Relaxed structures: CuCl

Films of CuCl with (10-10) faces were cut to different thicknesses. Each has the bulk's composition, and bare surfaces. The in-plane lattice was held at the bulk's, and all atoms relaxed.

CuCl (P63mc), relaxed in r2SCAN (VASP):
{"group": "P6_3mc", "cell": {"a": 3.764, "c": 6.266}, "sites": [["Cl", "2b", "1/3", "2/3", 0.3761], ["Cu", "2b", "1/3", "2/3", 0.0089]]}

The (10-10) surface of CuCl (P63mc), 6.6 Å film, relaxed in r2SCAN (VASP) (doubtful: the cells may differ in a second way, such as a distortion that only some of them made, so their differences needn't come from the stated change):
8
Lattice="3.7637 0 0 0 6.2656 0 0 0 17.4116" pbc="T T F"
Cl 1.882 3.865 6.8
Cl 0 0.952 7.241
Cu 1.882 5.954 7.493
Cu 0 3.201 8.046
Cu 0 0.068 9.366
Cu 1.882 2.821 9.919
Cl 0 4.085 10.171
Cl 1.882 0.733 10.611

The (10-10) surface of CuCl (P63mc), 9.9 Å film, relaxed in r2SCAN (VASP) (doubtful: the cells may differ in a second way, such as a distortion that only some of them made, so their differences needn't come from the stated change):
12
Lattice="3.7637 0 0 0 6.2656 0 0 0 20.7204" pbc="T T F"
Cl 1.882 3.859 6.438
Cl 0 0.963 7.528
Cu 1.882 5.841 7.468
Cu 0 3.864 7.754
Cu 0 5.872 9.34
Cl 0 3.693 10.037
Cl 1.882 0.56 10.683
Cu 1.882 2.739 11.381
Cu 1.882 0.731 12.966
Cl 1.882 4.095 13.193
Cu 0 2.708 13.253
Cl 0 0.726 14.283

The (10-10) surface of CuCl (P63mc), 13.2 Å film, relaxed in r2SCAN (VASP) (doubtful: the cells may differ in a second way, such as a distortion that only some of them made, so their differences needn't come from the stated change):
16
Lattice="3.7637 0 0 0 6.2656 0 0 0 24.0291" pbc="T T F"
Cl 1.882 3.979 6.482
Cu 1.882 5.954 7.531
Cl 0 1.079 7.596
Cu 0 3.949 7.798
Cu 0 5.959 9.382
Cl 0 3.746 10.078
Cl 1.882 0.516 10.798
Cu 1.882 2.764 11.104
Cu 1.882 5.896 12.925
Cl 1.882 3.648 13.231
Cl 0 0.613 13.951
Cu 0 2.826 14.647
Cu 0 0.816 16.231
Cl 0 4.212 16.434
Cu 1.882 2.822 16.498
Cl 1.882 0.846 17.547
